Crystal record: SnZn6SeTe6 (Cm)

This crystal was derived from SnGe6SeTe6 (Cm; itself made from GeTe by substitution) by replacing Ge by Zn.

We optimised the atoms and lattice with plane-wave PBE in VASP, keeping the symmetry. We then ran the hybrid HSE06@PBE (GPAW) on the result. For comparison we relaxed it with the machine-learned potential PET-OMAD-S.

Computing times, on virtual CPUs of a shared server
Method | k-points | One run
PBE (VASP) | 8×8×1 | not given
HSE06@PBE (GPAW) | 5×5×1 | 5.6 min on 6 CPUs
PET-OMAD-S | n/a | under 1 s on 1 CPU
One run is the wall time to compute the 14-atom cell from scratch, at fixed geometry with those k-points, plus any analysis of its bands, orbitals and charges, which differs between methods.

An atom moved by 1.4 Å as the cell relaxed, so its bonds may not be those that it was built with. A machine-learned potential finds that this structure, once disturbed, distorts and gains at least 68 meV per atom. Spin-orbit coupling is left out of the properties listed below, though the crystal holds Te. In PBE, the valence edge lies off the points of symmetry and was only roughly located, which at times puts the hole mass 10% or more off.

The crystal is monoclinic (Cm). Its primitive cell in extended XYZ format, in Å:
14
Lattice="-3.7691 -2.1164 0.2387 -3.7691 2.1164 0.2387 4.7404 0 -25.4832" pbc="T T T"
Zn -6.698 0 0.156
Zn -2.86 0 -7.592
Zn 2.07 0 -11.61
Zn -3.223 0 -14.469
Zn -1.679 0 -18.053
Zn 3.323 0 -22.037
Se -3.018 0 -11.976
Sn -4.46 0 -3.434
Te -1.7 0 -1.176
Te 0.531 0 -5.487
Te -5.367 0 -8.418
Te 1.806 0 -15.83
Te 3.358 0 -19.341
Te -1.792 0 -22.645

Sn has 6 Te at 3.00 to 3.57 Å.

Method | Band gap (eV) | Formation energy (eV/atom) | Volume per atom (Å³) | Harmonic-mean hole mass (m_e)
PBE | 0.30 | −0.371 | 28.70 | 0.46
HSE06@PBE | 0.64 | n/a | n/a | n/a
PET-OMAD-S | n/a | −0.333 | 26.86 | n/a

In PBE the gap is indirect; the valence edge is mainly Te p.

At 0 K, PET-OMAD-S finds it unstable, with imaginary vibration at the zone centre (down to 47i cm⁻¹).